Relaxed structures: HfTi3N4

One point defect at a time was put into HfTi3N4: N vacancy (next to 6 Ti); Ti vacancy (site 1 of 2); Hf vacancy. The perfect cell has 32 atoms. Its lattice was held, and the atoms relaxed.

HfTi3N4 (R-3m), relaxed in r2SCAN (VASP):
{"group": "R-3m", "cell": {"a": 3.058, "c": 29.813}, "sites": [["Hf", "3b", 0, 0, 0.5], ["N", "6c", 0, 0, 0.1225], ["N", "6c", 0, 0, 0.3738], ["Ti", "3a", 0, 0, 0], ["Ti", "6c", 0, 0, 0.2527]]}

A neutral N vacancy (next to 6 Ti) in HfTi3N4 (R-3m), 32-atom cell, relaxed in r2SCAN (VASP):
{"group": "R3m", "cell": {"a": 6.116, "c": 29.813}, "sites": [["Hf", "3a", 0, 0, 0.9997], ["Hf", "9b", 0.0006, 0.5003, 0.9995], ["N", "3a", 0, 0, 0.1262], ["N", "3a", 0, 0, 0.3775], ["N", "3a", 0, 0, 0.6223], ["N", "9b", 0.0002, 0.5001, 0.3774], ["N", "9b", 0.0002, 0.5001, 0.8738], ["N", "9b", 0.0014, 0.5007, 0.6221], ["N", "9b", 0.1676, 0.3352, 0.46], ["Ti", "3a", 0, 0, 0.2474], ["Ti", "3a", 0, 0, 0.4998], ["Ti", "3a", 0, 0, 0.7531], ["Ti", "9b", 0.011, 0.5055, 0.2487], ["Ti", "9b", 0.1682, 0.3365, 0.0867], ["Ti", "9b", 0.1722, 0.3445, 0.8319]]}

A neutral N vacancy (next to 6 Ti) in HfTi3N4 (R-3m), 32-atom cell, relaxed in PBEsol (Quantum ESPRESSO):
{"group": "R3m", "cell": {"a": 6.069, "c": 29.622}, "sites": [["Hf", "3a", 0, 0, 0.9997], ["Hf", "9b", 0.0005, 0.5003, 0.9996], ["N", "3a", 0, 0, 0.1263], ["N", "3a", 0, 0, 0.3783], ["N", "3a", 0, 0, 0.6217], ["N", "9b", 0.0002, 0.5001, 0.3782], ["N", "9b", 0.0002, 0.5001, 0.8736], ["N", "9b", 0.0019, 0.501, 0.6212], ["N", "9b", 0.1677, 0.3353, 0.4601], ["Ti", "3a", 0, 0, 0.2472], ["Ti", "3a", 0, 0, 0.4999], ["Ti", "3a", 0, 0, 0.7532], ["Ti", "9b", 0.0128, 0.5064, 0.2487], ["Ti", "9b", 0.1679, 0.3358, 0.0868], ["Ti", "9b", 0.1729, 0.3457, 0.8317]]}

A neutral Ti vacancy (site 1 of 2) in HfTi3N4 (R-3m), 32-atom cell, relaxed in r2SCAN (VASP):
{"group": "R-3m", "cell": {"a": 6.116, "c": 29.813}, "sites": [["Hf", "3b", 0, 0, 0.5], ["Hf", "9d", 0, 0.5, 0.5], ["N", "6c", 0, 0, 0.122], ["N", "6c", 0, 0, 0.3737], ["N", "18h", 0.0027, 0.5013, 0.1222], ["N", "18h", 0.0136, 0.5068, 0.3754], ["Ti", "6c", 0, 0, 0.2502], ["Ti", "9e", 0, 0.5, 0], ["Ti", "18h", 0.01, 0.505, 0.745]]}

A neutral Ti vacancy (site 1 of 2) in HfTi3N4 (R-3m), 32-atom cell, relaxed in PBEsol (Quantum ESPRESSO):
{"group": "R-3m", "cell": {"a": 6.069, "c": 29.622}, "sites": [["Hf", "3b", 0, 0, 0.5], ["Hf", "9d", 0, 0.5, 0.5], ["N", "6c", 0, 0, 0.1212], ["N", "6c", 0, 0, 0.3735], ["N", "18h", 0.0027, 0.5014, 0.1214], ["N", "18h", 0.0118, 0.5059, 0.375], ["Ti", "6c", 0, 0, 0.2504], ["Ti", "9e", 0, 0.5, 0], ["Ti", "18h", 0.0089, 0.5045, 0.7451]]}

A neutral Hf vacancy in HfTi3N4 (R-3m), 32-atom cell, relaxed in r2SCAN (VASP):
{"group": "R-3m", "cell": {"a": 6.116, "c": 29.813}, "sites": [["Hf", "9e", 0, 0.5, 0], ["N", "6c", 0, 0, 0.1259], ["N", "6c", 0, 0, 0.377], ["N", "18h", 0.0032, 0.5016, 0.1258], ["N", "18h", 0.0108, 0.5054, 0.3789], ["Ti", "3b", 0, 0, 0.5], ["Ti", "6c", 0, 0, 0.2446], ["Ti", "9d", 0, 0.5, 0.5], ["Ti", "18h", 0.0103, 0.5051, 0.7504]]}

A neutral Hf vacancy in HfTi3N4 (R-3m), 32-atom cell, relaxed in PBEsol (Quantum ESPRESSO):
{"group": "R-3m", "cell": {"a": 6.069, "c": 29.622}, "sites": [["Hf", "9e", 0, 0.5, 0], ["N", "6c", 0, 0, 0.126], ["N", "6c", 0, 0, 0.3778], ["N", "18h", 0.003, 0.5015, 0.1259], ["N", "18h", 0.0085, 0.5043, 0.3792], ["Ti", "3b", 0, 0, 0.5], ["Ti", "6c", 0, 0, 0.2446], ["Ti", "9d", 0, 0.5, 0.5], ["Ti", "18h", 0.0092, 0.5046, 0.7507]]}
